Relaxed structures: MoReS2Se2

In MoReS2Se2, every Mo atom was replaced by Nb or W. Each began in the structure of MoReS2Se2, and the atoms and the lattice relaxed within its symmetry.

MoReS2Se2 (P-6m2), unstable to distortion according to a learned potential, relaxed in r2SCAN+D3(BJ) (VASP):
{"group": "P-6m2", "cell": {"a": 3.292, "c": 12.425}, "sites": [["Mo", "1b", 0, 0, 0.5], ["Re", "1c", "1/3", "2/3", 0], ["S", "2g", 0, 0, 0.1161], ["Se", "2h", "1/3", "2/3", 0.3663]]}

MoReS2Se2 (P-6m2), unstable to distortion according to a learned potential, relaxed in rev-vdW-DF2 (VASP):
{"group": "P-6m2", "cell": {"a": 3.289, "c": 12.409}, "sites": [["Mo", "1b", 0, 0, 0.5], ["Re", "1c", "1/3", "2/3", 0], ["S", "2g", 0, 0, 0.1182], ["Se", "2h", "1/3", "2/3", 0.3644]]}

MoReS2Se2 (P-6m2), unstable to distortion according to a learned potential, relaxed in LDA (GPAW):
{"group": "P-6m2", "cell": {"a": 3.224, "c": 12.106}, "sites": [["Mo", "1b", 0, 0, 0.5], ["Re", "1c", "1/3", "2/3", 0], ["S", "2g", 0, 0, 0.1206], ["Se", "2h", "1/3", "2/3", 0.3624]]}

NbReS2Se2 (P-6m2), unstable to distortion according to a learned potential, relaxed in LDA (GPAW):
{"group": "P-6m2", "cell": {"a": 3.287, "c": 11.936}, "sites": [["Nb", "1b", 0, 0, 0.5], ["Re", "1c", "1/3", "2/3", 0], ["S", "2g", 0, 0, 0.1202], ["Se", "2h", "1/3", "2/3", 0.3576]]}
